Orthorhombic RbFeSiO4 from first principles

The starting structure is that of CsAlSiO4 (Pna21), with Al replaced by Fe, and Cs replaced by Rb.

VASP relaxed the atoms and the lattice in PBE+U, with PBE PAW potentials (O, Si, Fe_pv, Rb_sv), a 520 eV cutoff, Gaussian smearing of 0.05 eV, U = 5.3 eV on Fe d and 3×3×4 k-points along the computed cell's own vectors. r2SCAN was run once at that geometry, with no U, from the same starting spins. The spins are collinear and spin–orbit coupling is left out, so no moment has an orbital part. An atom's moment is the part within a sphere round it, so the atoms' moments needn't add up to the cell's. In a test, such moments on V to Ni lay typically 0.2 to 0.4 μB from measured ordered moments. In a test, a search of spin orders like the one below ended with antiparallel spins for three in four known antiferromagnets, and with parallel ones for seven in eight ferromagnets.

Computing times, on virtual CPUs of a shared Intel Xeon server
Method | k-points | Work | Runs | Total CPU time
PBE+U (VASP) | 3×3×4 | 1 cell of 28 atoms, relaxed | 6 | 3 h
r2SCAN (VASP) | 3×3×4 | 1 cell of 28 atoms, fixed geometry | 1 | 76 min
A total includes any relaxation, mostly from another method's geometry, and further runs for band edges, spin states, other properties or references, whose cells and meshes can differ.

The PBE+U formation energy is against the pure elements, each relaxed by the same method but with no U on Fe. It includes the fitted corrections of Wang et al. (2021) that the Materials Project uses: −0.687 eV for each O and −2.256 eV for each Fe. In a test on known compounds, such values lay typically 0.05 eV per atom from measured enthalpies, and over 0.18 in one case of ten. It doesn't show whether the crystal is stable against other compounds.

Property | Method and value
Net spin moment of the 28-atom cell | PBE+U gives 0.00 μB, r2SCAN gives 0.00 μB
Formation energy | PBE+U gives −2.512 eV/atom
Volume | PBE+U gives 17.00 Å³ per atom

In PBE+U the state given has antiparallel spins that cancel, and a gap at the computed k-points. Its spins started with sizes of 5 μB on Fe. The crystal was first relaxed from a start with parallel spins, and two other patterns of signs were then tried at that geometry. The lower lay 12 meV per atom of Fe below the first state, so it was relaxed in its turn and is the one given. The first had parallel spins, with a net moment of 20.00 μB for this cell. An order that wasn't tried may lie lower. The relaxation kept the symmetry of the atoms and their starting spins. Any distortions of under 0.02 Å were then averaged out.

The crystal is orthorhombic (Pna21). Its 28-atom cell in extended XYZ format, in Å:
28
Lattice="9.0126 0 0 0 9.5656 0 0 0 5.5225" pbc="T T T"
O 4.669 3.992 5.504
O 4.343 5.573 2.743
O 8.85 8.775 2.743
O 0.163 0.791 5.504
O 6.888 4.297 4.024
O 2.124 5.269 1.263
O 6.63 9.08 1.263
O 2.382 0.486 4.024
O 6.878 5.107 1.059
O 2.134 4.458 3.821
O 6.641 0.325 3.821
O 2.372 9.241 1.059
O 6.791 2.497 0.539
O 2.221 7.069 3.3
O 6.728 7.279 3.3
O 2.285 2.286 0.539
Si 6.301 3.971 0.007
Si 2.711 5.595 2.769
Si 7.218 8.753 2.769
Si 1.795 0.812 0.007
Fe 7.321 0.773 0.005
Fe 1.692 8.793 2.767
Fe 6.198 5.556 2.767
Fe 2.814 4.01 0.005
Rb 0.019 2.821 2.629
Rb 8.994 6.745 5.39
Rb 4.487 7.604 5.39
Rb 4.525 1.962 2.629

Spin moments in μB, in the same order of atoms:
PBE+U: 0.13 −0.13 −0.13 0.13 −0.11 0.11 0.11 −0.11 −0.11 0.11 0.11 −0.11 0.12 −0.12 −0.12 0.12 0.00 0.00 0.00 0.00 4.26 −4.26 −4.26 4.26 0.00 0.00 0.00 0.00
r2SCAN: 0.18 −0.18 −0.18 0.18 −0.14 0.14 0.14 −0.14 −0.14 0.14 0.14 −0.14 0.15 −0.15 −0.15 0.15 0.01 −0.01 −0.01 0.01 4.06 −4.06 −4.06 4.06 0.00 0.00 0.00 0.00